Relaxed structures: GeSiO4

In GeSiO4, every Si atom was replaced by Ti or Sn. Each began in the structure of GeSiO4, and the atoms and the lattice relaxed within its symmetry.

GeTiO4 (Pmn21), relaxed in LDA (VASP):
{"group": "Pmn2_1", "cell": {"a": 2.892, "b": 8.964, "c": 4.476}, "sites": [["Ge", "2a", 0, 0.3798, 0.0021], ["O", "2a", 0, 0.0313, 0.6966], ["O", "2a", 0, 0.2294, 0.2959], ["O", "2a", 0, 0.5229, 0.6905], ["O", "2a", 0, 0.7161, 0.31], ["Ti", "2a", 0, 0.8698, 0.0049]]}

GeSnO4 (Pmn21), relaxed in LDA (VASP):
{"group": "Pmn2_1", "cell": {"a": 3.048, "b": 9.152, "c": 4.534}, "sites": [["Ge", "2a", 0, 0.3859, 0.0013], ["O", "2a", 0, 0.0323, 0.6979], ["O", "2a", 0, 0.2388, 0.2863], ["O", "2a", 0, 0.5236, 0.697], ["O", "2a", 0, 0.7055, 0.3204], ["Sn", "2a", 0, 0.8634, 0.9971]]}

GeTiO4 (Pmn21), held on the lattice of GeSiO4, relaxed in LDA (VASP):
{"group": "Pmn2_1", "cell": {"a": 2.772, "b": 8.574, "c": 4.264}, "sites": [["Ge", "2a", 0, 0.3792, 0.0002], ["O", "2a", 0, 0.0473, 0.7389], ["O", "2a", 0, 0.2123, 0.2578], ["O", "2a", 0, 0.5398, 0.726], ["O", "2a", 0, 0.7016, 0.2753], ["Ti", "2a", 0, 0.871, 0.0019]]}
